Relaxed structures: Gd2CoAl4Ge2

Films of Gd2CoAl4Ge2 with (100) faces were cut to different thicknesses. Each has the bulk's composition, and bare surfaces. The in-plane lattice was held at the bulk's, and all atoms relaxed.

The (100) surface of Gd2CoAl4Ge2 (I4/mmm), 4.1 Å film, spin-polarized, relaxed in PBEsol:
18
Lattice="19.4377 0 0 0 4.1036 0 0 0 15.0518" pbc="T T F"
Al 8.394 0 6.269
Al 11.043 0 6.269
Co 9.719 2.052 6.277
Gd 6.037 2.052 6.402
Gd 13.4 2.052 6.402
Ge 3.033 2.052 6.712
Ge 16.405 2.052 6.712
Al 1.295 0 6.772
Al 18.143 0 6.772
Ge 6.686 0 8.34
Ge 12.752 0 8.34
Al 8.424 2.052 8.28
Al 11.013 2.052 8.28
Gd 3.681 0 8.65
Gd 15.756 0 8.65
Co 0 0 8.774
Al 1.324 2.052 8.782
Al 18.113 2.052 8.782

The (100) surface of Gd2CoAl4Ge2 (I4/mmm), 6.2 Å film, spin-polarized, relaxed in PBEsol:
27
Lattice="19.4377 0 0 0 4.1036 0 0 0 17.1036" pbc="T T F"
Ge 2.977 2.052 6.436
Ge 16.461 2.052 6.436
Al 1.361 0 6.539
Al 8.425 0 6.488
Al 11.013 0 6.488
Al 18.077 0 6.539
Gd 6.111 2.052 6.529
Gd 13.327 2.052 6.529
Co 9.719 2.052 6.594
Co 0 0 8.552
Gd 3.628 0 8.552
Ge 6.522 0 8.552
Ge 12.916 0 8.552
Gd 15.81 0 8.552
Al 1.337 2.052 8.552
Al 8.433 2.052 8.552
Al 11.005 2.052 8.552
Al 18.101 2.052 8.552
Co 9.719 2.052 10.509
Al 1.361 0 10.565
Al 8.425 0 10.616
Al 11.013 0 10.616
Al 18.077 0 10.565
Gd 6.111 2.052 10.575
Gd 13.327 2.052 10.575
Ge 2.977 2.052 10.667
Ge 16.461 2.052 10.667

The (100) surface of Gd2CoAl4Ge2 (I4/mmm), 8.2 Å film, spin-polarized, relaxed in PBEsol:
36
Lattice="19.4377 0 0 0 4.1036 0 0 0 19.1554" pbc="T T F"
Al 8.415 0 6.436
Al 11.023 0 6.436
Ge 2.98 2.052 6.453
Gd 6.101 2.052 6.497
Gd 13.337 2.052 6.497
Ge 16.458 2.052 6.453
Al 1.375 0 6.578
Al 18.063 0 6.578
Co 9.719 2.052 6.568
Ge 6.57 0 8.509
Ge 12.867 0 8.509
Al 8.432 2.052 8.522
Al 11.005 2.052 8.522
Co 0 0 8.571
Gd 3.618 0 8.585
Gd 15.819 0 8.585
Al 1.307 2.052 8.556
Al 18.131 2.052 8.556
Al 1.286 0 10.633
Al 8.412 0 10.599
Al 11.026 0 10.599
Al 18.151 0 10.633
Ge 3.149 2.052 10.647
Gd 6.1 2.052 10.57
Co 9.719 2.052 10.584
Gd 13.337 2.052 10.57
Ge 16.289 2.052 10.647
Co 0 0 12.587
Al 8.344 2.052 12.578
Al 11.093 2.052 12.578
Gd 3.618 0 12.658
Ge 6.739 0 12.702
Ge 12.699 0 12.702
Gd 15.82 0 12.658
Al 1.304 2.052 12.719
Al 18.134 2.052 12.719
